Relaxed structures: Mg2RhCoSb2

In Mg2RhCoSb2, one Sb atom in 8 was replaced by Sn, Pb or Bi. All runs used one cell of 24 atoms, in which the atoms and the lattice relaxed.

Mg2RhCoSb2 (C2/c), spin-polarized, relaxed in r2SCAN:
{"group": "C2/c", "cell": {"a": 8.561, "b": 12.396, "c": 6.016, "beta": 134.64}, "sites": [["Co", "4e", 0, 0, 0.75], ["Mg", "8f", 0.2428, 0.3612, 0.7428], ["Rh", "4e", 0, 0.5, 0.75], ["Sb", "8f", 0.2308, 0.1265, 0.7308]]}

Sn substituting for Sb in Mg2RhCoSb2 (C2/c), 1 in 8, spin-polarized, relaxed in r2SCAN:
24
Lattice="-3.0403 6.2083 -3.0038 -3.0485 -6.214 -3.0074 -6.0874 -0.0022 6.0097" pbc="T T T"
Co -6.12 -0.02 -4.538
Sb -4.455 -4.617 -3.007
Mg -4.529 -1.695 -3.007
Sb -7.497 -1.565 -3.01
Sn -4.666 1.513 -3.006
Mg -4.605 4.448 -3
Rh -9.127 0.003 -1.5
Co -6.119 -0.026 -1.471
Rh -3.022 -0.018 -1.479
Mg -4.591 -4.492 -0.003
Mg -7.654 -1.758 -0.003
Sb -4.676 -1.573 0
Sb -7.494 1.588 -0.001
Mg -4.523 1.727 -0.017
Mg -7.562 4.503 0.003
Rh -9.106 -0.021 1.477
Co -6.093 0.003 1.489
Rh -3.043 0.01 1.499
Mg -7.572 -4.485 3.017
Sb -7.493 -1.565 3.009
Sb -4.685 1.561 3.004
Mg -7.669 1.725 3.005
Sb -7.724 4.646 3.007
Co -6.094 0.01 4.516

Sn substituting for Sb in Mg2RhCoSb2 (C2/c), 1 in 8, spin-polarized, relaxed in PBEsol:
24
Lattice="-2.9941 6.2099 -2.9755 -3.0019 -6.2143 -2.9766 -6.0011 -0.0033 5.9574" pbc="T T T"
Co -6.025 -0.022 -4.493
Sb -4.386 -4.621 -2.978
Mg -4.453 -1.722 -2.975
Sb -7.384 -1.567 -2.977
Sn -4.604 1.53 -2.976
Mg -4.543 4.427 -2.974
Rh -8.99 0.005 -1.482
Co -6.027 -0.025 -1.454
Rh -2.979 -0.016 -1.467
Mg -4.53 -4.465 0.001
Mg -7.546 -1.777 0.002
Sb -4.609 -1.572 0.004
Sb -7.383 1.583 0.007
Mg -4.451 1.75 -0.016
Mg -7.443 4.475 0.005
Rh -8.977 -0.023 1.471
Co -6.001 0.002 1.485
Rh -2.996 0.01 1.488
Mg -7.456 -4.462 2.997
Sb -7.382 -1.568 2.984
Sb -4.617 1.564 2.978
Mg -7.566 1.748 2.98
Sb -7.613 4.644 2.979
Co -6.002 0.009 4.472

Pb substituting for Sb in Mg2RhCoSb2 (C2/c), 1 in 8, spin-polarized, relaxed in r2SCAN:
24
Lattice="-3.0449 6.2145 -3.0103 -3.0585 -6.2229 -3.014 -6.1009 -0.0048 6.0217" pbc="T T T"
Co -6.136 -0.028 -4.55
Sb -4.467 -4.632 -3.015
Mg -4.538 -1.693 -3.013
Sb -7.512 -1.577 -3.019
Pb -4.693 1.633 -3.014
Mg -4.599 4.532 -3.008
Rh -9.151 -0.016 -1.506
Co -6.14 -0.044 -1.469
Rh -3.026 -0.026 -1.479
Mg -4.642 -4.509 -0.002
Mg -7.666 -1.767 -0.003
Sb -4.683 -1.582 -0.004
Sb -7.511 1.57 -0.001
Mg -4.533 1.713 0.005
Mg -7.577 4.493 0.002
Rh -9.116 -0.044 1.471
Co -6.102 -0.01 1.496
Rh -3.058 0.005 1.508
Mg -7.586 -4.509 3
Sb -7.51 -1.575 3.016
Sb -4.698 1.557 3.01
Mg -7.673 1.706 3.008
Sb -7.735 4.643 3.016
Co -6.099 0.003 4.519

Pb substituting for Sb in Mg2RhCoSb2 (C2/c), 1 in 8, spin-polarized, relaxed in PBEsol:
24
Lattice="-2.9971 6.2159 -2.9811 -3.0128 -6.2249 -2.9839 -6.0141 -0.0063 5.9692" pbc="T T T"
Co -6.04 -0.033 -4.506
Sb -4.4 -4.639 -2.986
Mg -4.462 -1.723 -2.982
Sb -7.396 -1.58 -2.986
Pb -4.631 1.646 -2.985
Mg -4.534 4.514 -2.98
Rh -9.012 -0.016 -1.489
Co -6.048 -0.046 -1.451
Rh -2.986 -0.023 -1.469
Mg -4.582 -4.483 0.002
Mg -7.558 -1.788 0.002
Sb -4.614 -1.581 0.001
Sb -7.4 1.562 0.006
Mg -4.461 1.737 0.006
Mg -7.456 4.463 0.005
Rh -8.988 -0.047 1.467
Co -6.009 -0.013 1.491
Rh -3.011 0.004 1.498
Mg -7.471 -4.489 2.979
Sb -7.398 -1.58 2.992
Sb -4.632 1.559 2.985
Mg -7.57 1.729 2.983
Sb -7.621 4.64 2.988
Co -6.007 0.001 4.476

Bi substituting for Sb in Mg2RhCoSb2 (C2/c), 1 in 8, spin-polarized, relaxed in r2SCAN:
24
Lattice="-3.0529 6.2115 -3.017 -3.0576 -6.214 -3.0175 -6.11 -0.002 6.0339" pbc="T T T"
Co -6.116 -0.013 -4.532
Sb -4.467 -4.649 -3.018
Mg -4.538 -1.721 -3.017
Sb -7.52 -1.58 -3.02
Bi -4.711 1.678 -3.018
Mg -4.607 4.588 -3.018
Rh -9.17 -0.018 -1.512
Co -6.124 -0.024 -1.498
Rh -3.049 -0.01 -1.503
Mg -4.673 -4.5 0.002
Mg -7.676 -1.732 0
Sb -4.693 -1.578 -0.003
Sb -7.521 1.548 0
Mg -4.54 1.708 0.028
Mg -7.592 4.473 0
Rh -9.151 -0.028 1.495
Co -6.104 -0.012 1.512
Rh -3.067 -0.002 1.518
Mg -7.59 -4.507 2.988
Sb -7.52 -1.577 3.02
Sb -4.704 1.568 3.018
Mg -7.665 1.701 3.014
Sb -7.749 4.632 3.019
Co -6.099 -0.002 4.518

Bi substituting for Sb in Mg2RhCoSb2 (C2/c), 1 in 8, spin-polarized, relaxed in PBEsol:
24
Lattice="-3.0097 6.2088 -2.9867 -3.0168 -6.2125 -2.9871 -6.0307 -0.0032 5.978" pbc="T T T"
Co -6.034 -0.015 -4.489
Sb -4.408 -4.649 -2.987
Mg -4.471 -1.745 -2.986
Sb -7.416 -1.579 -2.99
Bi -4.648 1.676 -2.988
Mg -4.547 4.565 -2.986
Rh -9.046 -0.02 -1.494
Co -6.043 -0.026 -1.478
Rh -3.01 -0.007 -1.489
Mg -4.618 -4.475 0.004
Mg -7.578 -1.758 0.003
Sb -4.629 -1.576 0
Sb -7.421 1.544 0.003
Mg -4.474 1.732 0.031
Mg -7.484 4.443 0.003
Rh -9.028 -0.029 1.485
Co -6.024 -0.014 1.501
Rh -3.028 -0.003 1.506
Mg -7.485 -4.483 2.961
Sb -7.42 -1.578 2.995
Sb -4.643 1.565 2.991
Mg -7.567 1.724 2.988
Sb -7.646 4.63 2.993
Co -6.019 -0.004 4.476
